Computed properties of MoIrGeSi (Cmmm)

This crystal was built from RuIrGeSi (Cmmm; itself made from RuSi by substitution) by replacing Ru by Mo.

How was it computed?
We optimised the atoms and lattice with plane-wave r2SCAN, keeping the symmetry. For comparison we relaxed it with the hybrid HSE06.

Computing times, on virtual CPUs of a shared AMD EPYC server
Method | k-points | One run
r2SCAN | 8×8×14 | 82 s on 1 CPU
r2SCAN+SOC | 8×8×14 | 2.1 min on 2 CPUs
HSE06 | 7×7×11 | 36 s on 8 CPUs
PBEsol+DMFT (w2dynamics) | 12×6×6 | not given
One run is the wall time to compute the 8-atom cell from scratch, at fixed geometry with those k-points, plus any analysis of its bands, orbitals and charges, which differs between methods. DMFT's k-points and times are for primitive cells, which can have fewer atoms, and one run covers its bands and all the iterations of its loop.

HSE06 tends to make a metal's bands too wide and its moments too large, so a GGA is often nearer to measurement.

Where are the atoms?
The crystal is orthorhombic (Cmmm). Its primitive cell in extended XYZ format, in Å:
8
Lattice="3.0145 -6.1566 0 3.0145 6.1566 0 0 0 3.0037" pbc="T T T"
Si 1.507 3.078 1.502
Si 1.507 -3.078 1.502
Ge 1.448 0 1.502
Ge 4.581 0 1.502
Mo 3.015 4.518 0
Mo 3.015 -4.518 0
Ir 3.015 -1.565 0
Ir 3.015 1.565 0

What does the calculation predict?
Formation energy (eV/atom): r2SCAN gives −0.160, HSE06 gives −0.243
Volume per atom (Å³): r2SCAN gives 13.94, HSE06 gives 13.78

It has no band gap in r2SCAN, and the states at the Fermi level are mainly Mo d and Ir d. It has none in HSE06 either. Dynamical mean-field theory (PBEsol+DMFT in w2dynamics; U = 3.2 eV and J = 0.53 eV on Mo d) describes the paramagnet at 600 K. Such results depend on U and J. The paramagnet is a Fermi liquid. It has a mass enhancement of 1.1 and no large unscreened d moment.

What is known of its stability?
At 0 K, PBEsol in a DFT program finds no imaginary vibration in a supercell of 128 atoms.